Tetragonal CdIrLi2 from first principles

This crystal was modelled from MgIrZn2 (I4/mmm) by replacing Zn by Li, then replacing Mg by Cd. Relaxed with r2SCAN (GPAW) in place of r2SCAN (VASP), this cell has proportions that differ by 2%, so its geometry is uncertain.

How was it computed?
We optimised the atoms and lattice with plane-wave r2SCAN in VASP, keeping the symmetry. We then ran RPA@r2SCAN (VASP) on the result. For comparison we relaxed it with PBEsol (GPAW).

Computing times, on virtual CPUs of a shared Intel Xeon server
Method | k-points | One run
r2SCAN (VASP) | 13×13×13 | not given
r2SCAN (GPAW) | 13×13×13 | 2.3 min on 6 CPUs
PBEsol (GPAW) | 13×13×13 | 2.2 min on 2 CPUs
LAK (VASP) | 13×13×13 | not given
RPA@r2SCAN (VASP) | n/a | not given
One run is the wall time to compute the 4-atom cell from scratch, at fixed geometry with those k-points, plus any analysis of its bands, orbitals and charges, which differs between methods. The RPA's time for a cell covers about twenty starts of its program, on the primitive cell and several k-meshes, which count as one run.

In a related crystal, the density of states at E_F and mean Fermi velocity still moved on a denser k-mesh. The RPA's numerical error is about 5 meV per atom in a crystal with a clear gap and 15 in one without, or at times three times that, so it doesn't resolve smaller differences. The Fermi velocity is from interpolated bands, which at times puts it 10 to 20% too low. The density of states is a broadened average over interpolated bands, and can be 20% or more from the value at the Fermi level itself.

What does the calculation predict?
Property | Method and value
Formation energy (eV/atom) | r2SCAN gives −0.111, PBEsol gives −0.032, RPA@r2SCAN gives −0.070
Volume per atom (Å³) | r2SCAN gives 14.62, PBEsol gives 14.53
Density of states at E_F (states/eV per atom) | r2SCAN gives 0.36, PBEsol gives 0.40
Mean Fermi velocity (10⁵ m/s) | r2SCAN gives 6.1, PBEsol gives 5.5

It has no band gap in r2SCAN, and the states at the Fermi level are mainly Ir d.

What is known of its stability?
At 0 K, the machine-learned potential PET-OMat-S finds no imaginary vibration in a supercell of 32 atoms.

Where are the atoms?
data_CdIrLi2
_symmetry_space_group_name_H-M 'I4/mmm'
_symmetry_Int_Tables_number 139
_cell_length_a 3.94
_cell_length_b 3.94
_cell_length_c 7.536
_cell_angle_alpha 90
_cell_angle_beta 90
_cell_angle_gamma 90
loop_
_atom_site_label
_atom_site_fract_x
_atom_site_fract_y
_atom_site_fract_z
Cd1 0 0 0
Li1 0 0.5 0.25
Ir1 0 0 0.5